Relaxed structures: CdZn5S6

In CdZn5S6, one S atom in 18 (site 2 of 6) was replaced by P or As. All runs used one cell of 36 atoms, in which the atoms and the lattice relaxed.

CdZn5S6 (P3m1), relaxed in r2SCAN (VASP):
{"group": "P3m1", "cell": {"a": 3.853, "c": 19.082}, "sites": [["Cd", "1a", 0, 0, 0.6633], ["S", "1a", 0, 0, 0.2064], ["S", "1a", 0, 0, 0.5309], ["S", "1b", "1/3", "2/3", 0.3683], ["S", "1b", "1/3", "2/3", 0.8822], ["S", "1c", "2/3", "1/3", 0.0447], ["S", "1c", "2/3", "1/3", 0.721], ["Zn", "1a", 0, 0, 0.3285], ["Zn", "1b", "1/3", "2/3", 0.0046], ["Zn", "1b", "1/3", "2/3", 0.4906], ["Zn", "1c", "2/3", "1/3", 0.1669], ["Zn", "1c", "2/3", "1/3", 0.8425]]}

P substituting for S (site 2 of 6) in CdZn5S6 (P3m1), 1 in 18, relaxed in r2SCAN (VASP):
{"group": "P31m", "cell": {"a": 6.657, "c": 19.164}, "sites": [["Cd", "1a", 0, 0, 0.66], ["Cd", "2b", "1/3", "2/3", 0.6626], ["P", "1a", 0, 0, 0.532], ["S", "1a", 0, 0, 0.2067], ["S", "2b", "1/3", "2/3", 0.2061], ["S", "2b", "1/3", "2/3", 0.5307], ["S", "3c", 0, 0.3325, 0.7221], ["S", "3c", 0, 0.3333, 0.0449], ["S", "3c", 0, 0.6651, 0.3677], ["S", "3c", 0, 0.6672, 0.883], ["Zn", "1a", 0, 0, 0.3289], ["Zn", "2b", "1/3", "2/3", 0.3281], ["Zn", "3c", 0, 0.3329, 0.1665], ["Zn", "3c", 0, 0.3344, 0.8429], ["Zn", "3c", 0, 0.6667, 0.0051], ["Zn", "3c", 0, 0.6727, 0.4902]]}

P substituting for S (site 2 of 6) in CdZn5S6 (P3m1), 1 in 18, relaxed in PBEsol (Quantum ESPRESSO):
{"group": "P31m", "cell": {"a": 6.613, "c": 19.022}, "sites": [["Cd", "1a", 0, 0, 0.6601], ["Cd", "2b", "1/3", "2/3", 0.6626], ["P", "1a", 0, 0, 0.5321], ["S", "1a", 0, 0, 0.2069], ["S", "2b", "1/3", "2/3", 0.2059], ["S", "2b", "1/3", "2/3", 0.5311], ["S", "3c", 0, 0.3323, 0.7219], ["S", "3c", 0, 0.3332, 0.0447], ["S", "3c", 0, 0.6648, 0.3679], ["S", "3c", 0, 0.6671, 0.8827], ["Zn", "1a", 0, 0, 0.3293], ["Zn", "2b", "1/3", "2/3", 0.3278], ["Zn", "3c", 0, 0.3327, 0.1667], ["Zn", "3c", 0, 0.334, 0.843], ["Zn", "3c", 0, 0.6666, 0.0048], ["Zn", "3c", 0, 0.6718, 0.4906]]}

As substituting for S (site 2 of 6) in CdZn5S6 (P3m1), 1 in 18, relaxed in r2SCAN (VASP):
{"group": "P31m", "cell": {"a": 6.673, "c": 19.206}, "sites": [["As", "1a", 0, 0, 0.5335], ["Cd", "1a", 0, 0, 0.6655], ["Cd", "2b", "1/3", "2/3", 0.6634], ["S", "1a", 0, 0, 0.2067], ["S", "2b", "1/3", "2/3", 0.2048], ["S", "2b", "1/3", "2/3", 0.5309], ["S", "3c", 0, 0.3332, 0.0447], ["S", "3c", 0, 0.336, 0.7235], ["S", "3c", 0, 0.6637, 0.3664], ["S", "3c", 0, 0.6681, 0.8836], ["Zn", "1a", 0, 0, 0.3289], ["Zn", "2b", "1/3", "2/3", 0.3259], ["Zn", "3c", 0, 0.3319, 0.1659], ["Zn", "3c", 0, 0.336, 0.8442], ["Zn", "3c", 0, 0.663, 0.4884], ["Zn", "3c", 0, 0.6668, 0.0052]]}

As substituting for S (site 2 of 6) in CdZn5S6 (P3m1), 1 in 18, relaxed in PBEsol (Quantum ESPRESSO):
{"group": "P31m", "cell": {"a": 6.625, "c": 19.07}, "sites": [["As", "1a", 0, 0, 0.5337], ["Cd", "1a", 0, 0, 0.6658], ["Cd", "2b", "1/3", "2/3", 0.6631], ["S", "1a", 0, 0, 0.2068], ["S", "2b", "1/3", "2/3", 0.205], ["S", "2b", "1/3", "2/3", 0.5313], ["S", "3c", 0, 0.3332, 0.0447], ["S", "3c", 0, 0.3362, 0.7231], ["S", "3c", 0, 0.6637, 0.3666], ["S", "3c", 0, 0.6678, 0.8833], ["Zn", "1a", 0, 0, 0.3289], ["Zn", "2b", "1/3", "2/3", 0.3262], ["Zn", "3c", 0, 0.3322, 0.1662], ["Zn", "3c", 0, 0.335, 0.8439], ["Zn", "3c", 0, 0.6618, 0.4884], ["Zn", "3c", 0, 0.6668, 0.005]]}
